Relaxed structures: In3Se4

Films of In3Se4 were cut with (010) or (110) faces. Each has the bulk's composition, and bare surfaces. The in-plane lattice was held at the bulk's, and all atoms relaxed.

The (010) surface of In3Se4 (C2/m), 9.9 Å film, relaxed in r2SCAN:
35
Lattice="13.4826 0.0563 0 -0.6132 6.8507 0 0 0 20.9341" pbc="T T F"
Se 9.056 1.777 5.398
Se 3.814 5.13 5.398
In 6.435 3.453 6.005
Se 1.376 1.138 6.165
Se 11.493 5.769 6.165
In 2.68 3.272 6.773
In 10.189 3.635 6.773
In 10.009 0.201 7.193
In 2.86 6.706 7.193
Se 4.606 2.009 8.181
Se 8.263 4.898 8.181
In 0 0 8.401
Se 11.434 2.066 8.493
Se 1.435 4.841 8.493
Se 1.374 1.214 10.467
Se 8.127 1.68 10.467
In 10.102 3.44 10.467
In 2.767 3.467 10.467
In 6.435 3.453 10.467
Se 4.742 5.227 10.467
Se 11.496 5.693 10.467
Se 11.434 2.066 12.441
Se 1.435 4.841 12.441
In 0 0 12.533
Se 4.606 2.009 12.753
Se 8.263 4.898 12.753
In 10.009 0.201 13.741
In 2.86 6.706 13.741
In 2.68 3.272 14.161
In 10.189 3.635 14.161
Se 1.376 1.138 14.769
Se 11.493 5.769 14.769
In 6.435 3.453 14.929
Se 9.056 1.777 15.536
Se 3.814 5.13 15.536

The (010) surface of In3Se4 (C2/m), 9.9 Å film, relaxed in PBEsol:
35
Lattice="13.3422 0 0 -0.6353 6.8045 0 0 0 20.9341" pbc="T T F"
Se 8.867 1.723 5.51
Se 3.84 5.081 5.51
Se 1.408 1.073 6.173
In 6.353 3.402 6.239
Se 11.299 5.731 6.173
In 2.637 3.23 6.827
In 10.07 3.574 6.827
In 9.886 0.196 7.315
In 2.821 6.608 7.315
Se 4.525 1.99 8.324
Se 8.182 4.814 8.324
In 0 0 8.383
Se 11.346 2.048 8.545
Se 1.361 4.756 8.545
Se 1.377 1.135 10.467
Se 8.042 1.602 10.467
In 2.786 3.354 10.467
In 6.353 3.402 10.467
In 9.921 3.45 10.467
Se 4.665 5.202 10.467
Se 11.33 5.67 10.467
Se 11.346 2.048 12.389
Se 1.361 4.756 12.389
In 0 0 12.551
Se 4.525 1.99 12.61
Se 8.182 4.814 12.61
In 9.886 0.196 13.619
In 2.821 6.608 13.619
In 2.637 3.23 14.107
In 10.07 3.574 14.107
In 6.353 3.402 14.695
Se 1.408 1.073 14.761
Se 11.299 5.731 14.761
Se 8.867 1.723 15.424
Se 3.84 5.081 15.424
